Relaxed structures: GeCN2O

Shear strain was applied to GeCN2O between [100] and [010]. The strain is the decrease of the right angle between them, in hundredths of a radian. Indices refer to the conventional cell of the ordered crystal (P21). Only the atoms relaxed in the strained cells.

GeCN2O (P21), relaxed in PBEsol (VASP):
{"group": "P2_1", "cell": {"a": 4.968, "b": 4.384, "c": 5.011, "beta": 119.07}, "sites": [["C", "2a", 0.0187, 0.7683, 0.6423], ["Ge", "2a", 0.3033, 0.2701, 0.0065], ["N", "2a", 0.0359, 0.1032, 0.6304], ["N", "2a", 0.2983, 0.6735, 0.9093], ["O", "2a", 0.2367, 0.1777, 0.3132]]}

GeCN2O (P21), +0.75% shear strain between [100] and [010], relaxed in PBEsol (VASP):
10
Lattice="4.9678 0.0186 -0.0001 0.0165 4.384 0 -2.4348 -0.0091 4.3792" pbc="T T T"
Ge 1.493 1.192 0.029
N 3.268 0.772 0.398
O 0.417 0.774 1.37
C 4.008 1.189 1.566
N 3.901 2.658 1.619
N -1.354 0.449 2.761
C -1.458 3.365 2.813
O 2.132 2.985 3.006
N -0.722 2.95 3.983
Ge 1.053 3.377 4.351

GeCN2O (P21), +1.5% shear strain between [100] and [010], relaxed in PBEsol (VASP):
10
Lattice="4.9678 0.0372 -0.0001 0.0329 4.384 0 -2.4348 -0.0182 4.3792" pbc="T T T"
Ge 1.496 1.2 0.03
N 3.27 0.784 0.399
O 0.421 0.769 1.368
C 4.013 1.201 1.567
N 3.912 2.671 1.619
N -1.351 0.445 2.761
C -1.446 3.362 2.813
O 2.144 2.999 3.004
N -0.711 2.948 3.984
Ge 1.064 3.379 4.352

GeCN2O (P21), +2.25% shear strain between [100] and [010], relaxed in PBEsol (VASP):
10
Lattice="4.9678 0.0558 -0.0001 0.0494 4.384 0 -2.4348 -0.0274 4.3792" pbc="T T T"
Ge 1.498 1.208 0.031
N 3.273 0.795 0.399
O 0.425 0.765 1.366
C 4.017 1.214 1.567
N 3.924 2.684 1.619
N -1.348 0.441 2.761
C -1.433 3.359 2.813
O 2.156 3.013 3.002
N -0.701 2.946 3.984
Ge 1.074 3.38 4.352
